Relaxed structures: TaMoCo3Ni3

One point defect at a time was put into TaMoCo3Ni3: Ta-on-Co antisite (site 1 of 2); Ta-on-Co antisite (site 2 of 2); Co-on-Mo antisite. The perfect cell has 32 atoms. Its lattice was held, and the atoms relaxed.

A neutral Ta-on-Co antisite (site 1 of 2) in TaMoCo3Ni3 (Amm2), 32-atom cell, relaxed in PBEsol:
{"group": "Cmm2", "cell": {"a": 8.19, "b": 10.161, "c": 8.805}, "sites": [["Co", "2b", 0, 0.5, 0.8481], ["Co", "4e", 0, 0.2484, 0.3403], ["Co", "8f", 0.246, 0.3767, 0.9166], ["Co", "8f", 0.2491, 0.3705, 0.4146], ["Mo", "2a", 0, 0, 0.3358], ["Mo", "2b", 0, 0.5, 0.3362], ["Mo", "4e", 0, 0.258, 0.835], ["Ni", "4c", 0.25, 0.25, 0.6658], ["Ni", "4d", 0.2497, 0, 0.163], ["Ni", "4e", 0, 0.124, 0.5816], ["Ni", "4e", 0, 0.125, 0.0896], ["Ni", "4e", 0, 0.3604, 0.5735], ["Ni", "4e", 0, 0.3808, 0.0848], ["Ta", "2a", 0, 0, 0.8474], ["Ta", "4c", 0.25, 0.25, 0.166], ["Ta", "4d", 0.23, 0.5, 0.6542]]}

A neutral Co-on-Mo antisite in TaMoCo3Ni3 (Amm2), 32-atom cell, spin-polarized, relaxed in PBEsol:
{"group": "Cmm2", "cell": {"a": 8.19, "b": 10.161, "c": 8.805}, "sites": [["Co", "2a", 0, 0, 0.3348], ["Co", "2a", 0, 0, 0.8422], ["Co", "2b", 0, 0.5, 0.8406], ["Co", "4e", 0, 0.249, 0.3408], ["Co", "8f", 0.2482, 0.126, 0.416], ["Co", "8f", 0.2497, 0.3782, 0.9173], ["Mo", "2b", 0, 0.5, 0.3346], ["Mo", "4e", 0, 0.2478, 0.8351], ["Ni", "4c", 0.25, 0.25, 0.6625], ["Ni", "4d", 0.2481, 0, 0.166], ["Ni", "4e", 0, 0.1198, 0.0814], ["Ni", "4e", 0, 0.1289, 0.5786], ["Ni", "4e", 0, 0.3689, 0.5789], ["Ni", "4e", 0, 0.3811, 0.0801], ["Ta", "4c", 0.25, 0.25, 0.166], ["Ta", "4d", 0.2497, 0.5, 0.668]]}
